Computed properties of MgAl2SeS2Te (P1)

This crystal was modelled from MgGa2Se3Te (P1) by replacing 66.7% of the Se by S in an ordered pattern, then replacing Ga by Al.

Structure relaxed by r2SCAN in our DFT code. Also run on that structure: the hybrid HSE06 (our DFT code). Relaxed separately: PBEsol (our DFT code).

Computing times, on virtual CPUs of a shared AMD EPYC server
Method | k-points | One run
r2SCAN (our DFT code) | 5×5×5 | 1.7 min on 1 CPU
PBEsol (our DFT code) | 5×5×5 | 67 s on 1 CPU
mBJ (VASP) | 5×5×5 | not given
TASK (VASP) | 5×5×5 | not given
SOGGA11-X (VASP) | 3×3×3 | not given
HSE06 (our DFT code) | 3×3×3 | 72 s on 1 CPU
HSE06+BSE (VASP) | 6×6×6 | not given
One run is the wall time to compute the 7-atom cell from scratch, at fixed geometry with those k-points, plus any analysis of its bands, orbitals and charges, which differs between methods. The time of a method with +BSE in its name includes its semilocal bands and screening, but not the run whose gap it borrows.

Spin-orbit coupling is left out of the properties listed below, though the crystal holds Te. The formation energy's elemental references include the S8 molecule.

data_MgAl2SeS2Te
_symmetry_space_group_name_H-M 'P1'
_symmetry_Int_Tables_number 1
_cell_length_a 5.691
_cell_length_b 5.927
_cell_length_c 6.575
_cell_angle_alpha 114.08
_cell_angle_beta 113.95
_cell_angle_gamma 92.32
loop_
_atom_site_label
_atom_site_fract_x
_atom_site_fract_y
_atom_site_fract_z
Mg1 0.0089 0.0114 0.0195
Al1 0.2139 0.7355 0.4709
Al2 0.48 0.5169 0.0011
Se1 0.1097 0.6153 0.7355
S1 0.3562 0.418 0.249
S2 0.8556 0.841 0.2448
Te1 0.5976 0.1405 0.7075

At 0 K, r2SCAN finds no imaginary vibration at the zone centre.

Property | r2SCAN | HSE06 | PBEsol
Band gap (eV) | 2.80 | 3.19 | 2.27
Formation energy (eV/atom) | −1.157 | n/a | −0.950
Volume per atom (Å³) | 25.61 | n/a | 24.98
Mean static permittivity | 7.5 | n/a | 8.5
Bulk modulus (GPa) | n/a | n/a | 37

In r2SCAN the gap is indirect; the valence edge is mainly Te p and Se p. SOGGA11-X typically makes a semiconductor's gap 1.6 eV too wide. The hybrid SOGGA11-X in the program VASP disagrees on the band gap, giving 4.96 eV. Excitons were added by the Bethe-Salpeter equation (HSE06+BSE, in VASP), on r2SCAN bands moved rigidly to the gap of HSE06. The equation's k-mesh and limited bands can put its refractive index 5% off, or 10% near the absorption edge. HSE06's gap is often 1 to 3 eV too narrow in a wide-gap crystal, and about 1 eV in a thin film, which puts the excitons too low by as much, and an index up to 15% too high. In HSE06+BSE, the mean refractive index at 589 nm is 2.54.